Relaxed structures: NbC

In NbC, one Nb atom in 16 was replaced by Mo or Ta. All runs used one cell of 32 atoms, in which the atoms and the lattice relaxed.

Mo substituting for Nb in NbC (Fm-3m), 1 in 16, relaxed in r2SCAN (VASP):
{"group": "Im-3m", "cell": {"a": 8.946}, "sites": [["C", "8c", 0.25, 0.25, 0.25], ["C", "12d", 0, 0.25, 0.5], ["C", "12e", 0, 0, 0.2495], ["Mo", "2a", 0, 0, 0], ["Nb", "6b", 0, 0, 0.5], ["Nb", "24h", 0, 0.2498, 0.2498]]}

Mo substituting for Nb in NbC (Fm-3m), 1 in 16, relaxed in PBEsol (VASP):
{"group": "Im-3m", "cell": {"a": 8.881}, "sites": [["C", "8c", 0.25, 0.25, 0.25], ["C", "12d", 0, 0.25, 0.5], ["C", "12e", 0, 0, 0.249], ["Mo", "2a", 0, 0, 0], ["Nb", "6b", 0, 0, 0.5], ["Nb", "24h", 0, 0.2499, 0.2499]]}

Ta substituting for Nb in NbC (Fm-3m), 1 in 16, relaxed in r2SCAN (VASP):
{"group": "Im-3m", "cell": {"a": 8.96}, "sites": [["C", "8c", 0.25, 0.25, 0.25], ["C", "12d", 0, 0.25, 0.5], ["C", "12e", 0, 0, 0.2484], ["Nb", "6b", 0, 0, 0.5], ["Nb", "24h", 0, 0.2507, 0.2507], ["Ta", "2a", 0, 0, 0]]}

Ta substituting for Nb in NbC (Fm-3m), 1 in 16, relaxed in PBEsol (VASP):
{"group": "Im-3m", "cell": {"a": 8.896}, "sites": [["C", "8c", 0.25, 0.25, 0.25], ["C", "12d", 0, 0.25, 0.5], ["C", "12e", 0, 0, 0.2489], ["Nb", "6b", 0, 0, 0.5], ["Nb", "24h", 0, 0.2504, 0.2504], ["Ta", "2a", 0, 0, 0]]}
